Relaxed structures: AsSbSe2Te

Sheets with different numbers of (0001) layers were taken from layered AsSbSe2Te, stacked as in the bulk. Indices refer to the conventional cell of the ordered crystal (R3m). Each sheet stands free in vacuum, and its atoms and in-plane lattice relaxed.

A sheet of AsSbSe2Te (R3m), 1 layer, relaxed in PBE+D3(BJ) (VASP):
5
Lattice="3.9552 0 0 -1.9776 3.4253 0 0 0 19.9213" pbc="T T F"
Se 0 2.284 6.477
Sb 1.978 1.142 8.081
Te 0 0 10.206
As 0 2.284 12.077
Se 1.978 1.142 13.447

A sheet of AsSbSe2Te (R3m), 2 layers, relaxed in PBE+D3(BJ) (VASP):
10
Lattice="3.9698 0 0 -1.9849 3.438 0 0 0 29.2743" pbc="T T F"
Se 0 2.292 6.475
Sb 1.985 1.146 8.067
Te 0 0 10.193
As 0 2.292 12.047
Se 1.985 1.146 13.424
Se 0 0 15.852
Sb 0 2.292 17.463
Te 1.985 1.146 19.573
As 0 0 21.447
Se 0 2.292 22.799

A sheet of AsSbSe2Te (R3m), 3 layers, relaxed in PBE+D3(BJ) (VASP):
15
Lattice="3.9757 0 0 -1.9878 3.443 0 0 0 38.6273" pbc="T T F"
Se 0 2.295 6.488
Sb 1.988 1.148 8.076
Te 0 0 10.201
As 0 2.295 12.05
Se 1.988 1.148 13.426
Se 0 0 15.843
Sb 0 2.295 17.446
Te 1.988 1.148 19.56
As 0 0 21.419
Se 0 2.295 22.782
Se 1.988 1.148 25.204
Sb 0 0 26.813
Te 0 2.295 28.919
As 1.988 1.148 30.792
Se 0 0 32.14
